Relaxed structures: Ti2CoAl3

Films of Ti2CoAl3 with (110) faces were cut to different thicknesses. Each has the bulk's composition, and bare surfaces. The in-plane lattice was held at the bulk's, and all atoms relaxed.

The (110) surface of Ti2CoAl3 (P4mm), 4.1 Å film, relaxed in PBEsol (GPAW):
12
Lattice="10.3394 0 0 0 4.0953 0 0 0 15.0455" pbc="T T F"
Al 1.371 0 6.109
Al 9.158 0 6.549
Al 2.922 2.048 6.542
Co 0.327 2.048 6.621
Ti 4.955 0 6.67
Ti 7.116 2.048 6.655
Co 0.327 0 8.425
Ti 7.116 0 8.391
Ti 4.955 2.048 8.375
Al 2.922 0 8.503
Al 9.158 2.048 8.496
Al 1.371 2.048 8.937

The (110) surface of Ti2CoAl3 (P4mm), 6.1 Å film, relaxed in PBEsol (GPAW):
18
Lattice="10.3394 0 0 0 4.0953 0 0 0 17.0911" pbc="T T F"
Al 1.372 0 6.265
Al 3.078 2.048 6.364
Al 9.085 0 6.495
Co 0.147 2.048 6.597
Ti 5.029 0 6.672
Ti 7.101 2.048 6.728
Co 0.261 0 8.546
Al 3.071 0 8.546
Ti 7.154 0 8.546
Al 1.429 2.048 8.546
Ti 4.883 2.048 8.546
Al 9.125 2.048 8.546
Ti 5.029 0 10.419
Ti 7.101 2.048 10.363
Co 0.147 2.048 10.494
Al 9.085 0 10.596
Al 3.078 2.048 10.727
Al 1.372 0 10.826

The (110) surface of Ti2CoAl3 (P4mm), 8.2 Å film, relaxed in PBEsol (GPAW):
24
Lattice="10.3394 0 0 0 4.0953 0 0 0 19.1366" pbc="T T F"
Al 1.33 0 6.231
Al 3.066 2.048 6.372
Al 9.063 0 6.489
Co 0.111 2.048 6.615
Ti 5.089 0 6.661
Ti 7.161 2.048 6.726
Co 0.213 0 8.544
Al 3.122 0 8.469
Ti 7.101 0 8.542
Al 1.428 2.048 8.538
Ti 4.906 2.048 8.507
Al 9.107 2.048 8.578
Al 1.428 0 10.599
Ti 4.906 0 10.63
Al 9.107 0 10.558
Co 0.213 2.048 10.592
Ti 7.101 2.048 10.594
Al 3.122 2.048 10.668
Ti 7.161 0 12.41
Co 0.111 0 12.522
Ti 5.089 2.048 12.475
Al 9.063 2.048 12.648
Al 3.066 0 12.765
Al 1.33 2.048 12.906
